Relaxed structures: HfZrZn

The outermost plane of Zn on both faces of a (110) film of HfZrZn was replaced by Mg, Ag or Cd. The film has 12 atoms in its cell. They relaxed, at the in-plane lattice that an earlier step gave it.

A (110) film of HfZrZn, about 9 Å thick, relaxed in PBEsol (GPAW):
12
Lattice="4.5578 0 0 -2.2789 5.5939 0 0 0 19.825" pbc="T T F"
Zn 0 5.558 6.405
Zr 0 1.727 6.57
Hf 2.279 3.954 6.663
Zr 2.279 1.724 8.702
Hf 0 3.813 8.758
Zn 0 0.005 8.891
Zn 2.279 0.005 10.934
Zr 0 1.724 11.123
Hf 2.279 3.813 11.067
Hf 0 3.954 13.162
Zr 2.279 1.727 13.254
Zn 2.279 5.558 13.42

A (110) film of HfZrZn, about 9 Å thick, with Mg for the outermost Zn, relaxed in PBEsol (GPAW):
12
Lattice="4.5578 0 0 -2.2789 5.5939 0 0 0 20.0108" pbc="T T F"
Mg 0 5.578 5.601
Zr 0 1.703 6.763
Hf 2.279 3.898 6.772
Zr 2.279 1.753 8.82
Hf 0 3.871 8.788
Zn 2.279 5.573 8.99
Zn 0 5.573 11.021
Zr 0 1.753 11.191
Hf 2.279 3.871 11.222
Zr 2.279 1.703 13.248
Hf 0 3.898 13.239
Mg 2.279 5.578 14.409

A (110) film of HfZrZn, about 9 Å thick, with Ag for the outermost Zn, relaxed in PBEsol (GPAW):
12
Lattice="4.5578 0 0 -2.2789 5.5939 0 0 0 20.0108" pbc="T T F"
Zr 0 1.76 6.64
Ag 0 5.54 6.578
Hf 2.279 3.898 6.705
Zr 2.279 1.759 8.826
Zn 0 0.007 8.946
Hf 0 3.818 8.853
Zn 2.279 0.007 11.065
Zr 0 1.759 11.184
Hf 2.279 3.818 11.158
Hf 0 3.898 13.305
Zr 2.279 1.76 13.371
Ag 2.279 5.54 13.433

A (110) film of HfZrZn, about 9 Å thick, with Cd for the outermost Zn, relaxed in PBEsol (GPAW):
12
Lattice="4.5578 0 0 -2.2789 5.5939 0 0 0 20.0108" pbc="T T F"
Cd 0 5.465 5.861
Zr 0 1.891 6.533
Hf 2.279 4.063 6.954
Zr 2.279 1.569 8.518
Hf 0 3.654 8.971
Zn 0 0.139 9.079
Zn 2.279 0.139 10.932
Hf 2.279 3.654 11.04
Zr 0 1.569 11.492
Hf 0 4.063 13.057
Zr 2.279 1.891 13.478
Cd 2.279 5.465 14.15
